Computed properties of YGaGe (P3m1)

The starting structure is a calculated one from the Alexandria database (agm001258278).

How was it computed?
r2SCAN: meta-GGA DFT (our DFT code), gave the structure
PBEsol: plane-wave DFT (our DFT code), relaxed for itself
SevenNet-l3i5: machine-learned potential, relaxed for itself
OFR2: meta-GGA DFT (VASP), at the r2SCAN geometry

Computing times, on virtual CPUs of a shared AMD EPYC server
Method | k-points | One run
r2SCAN (our DFT code) | 11×11×9 | 40 s on 1 CPU
r2SCAN (VASP) | 11×11×9 | not given
PBEsol (our DFT code) | 11×11×9 | 28 s on 1 CPU
OFR2 (VASP) | 11×11×9 | not given
r2SCAN+D3(BJ)-ATM (our DFT code) | 11×11×9 | 22 s on 1 CPU
HSE06 (our DFT code) | 10×10×9 | 64 s on 4 CPUs
HISS (our DFT code) | 10×10×9 | 65 s on 4 CPUs
SevenNet-l3i5 | n/a | under 1 s on 1 CPU
One run is the wall time to compute the 3-atom cell from scratch, at fixed geometry with those k-points, plus any analysis of its bands, orbitals and charges, which differs between methods.

OFR2 is an orbital-free form of r2SCAN, made for metals, which takes the density's Laplacian in place of the kinetic energy density. The density of states is a broadened average over interpolated bands, and can be 20% or more from the value at the Fermi level itself.

Where are the atoms?
data_YGaGe
_symmetry_space_group_name_H-M 'P3m1'
_symmetry_Int_Tables_number 156
_cell_length_a 4.103
_cell_length_b 4.103
_cell_length_c 4.326
_cell_angle_alpha 90
_cell_angle_beta 90
_cell_angle_gamma 120
loop_
_atom_site_label
_atom_site_fract_x
_atom_site_fract_y
_atom_site_fract_z
Ga1 0.3333 0.6667 0.4062
Ge1 0.6667 0.3333 0.582
Y1 0 0 0.0019

What does the calculation predict?
Property | r2SCAN | PBEsol | SevenNet-l3i5 | OFR2
Formation energy (eV/atom) | −0.744 | −0.712 | −0.632 | n/a
Volume per atom (Å³) | 21.02 | 20.27 | 21.23 | n/a
Bulk modulus (GPa) | n/a | 77 | 73 | n/a
Density of states at E_F (states/eV per atom) | 0.15 | 0.14 | n/a | 0.16
Shear modulus (GPa) | n/a | 46 | 25 | n/a
Debye temperature from elasticity (K) | n/a | 328 | 246 | n/a
Highest phonon at Γ (cm⁻¹) | n/a | 246 | 228 | n/a

It has no band gap in r2SCAN. It has none in HSE06 or HISS either.

What is known of its stability?
At 0 K, PBEsol finds no imaginary vibration at the zone centre.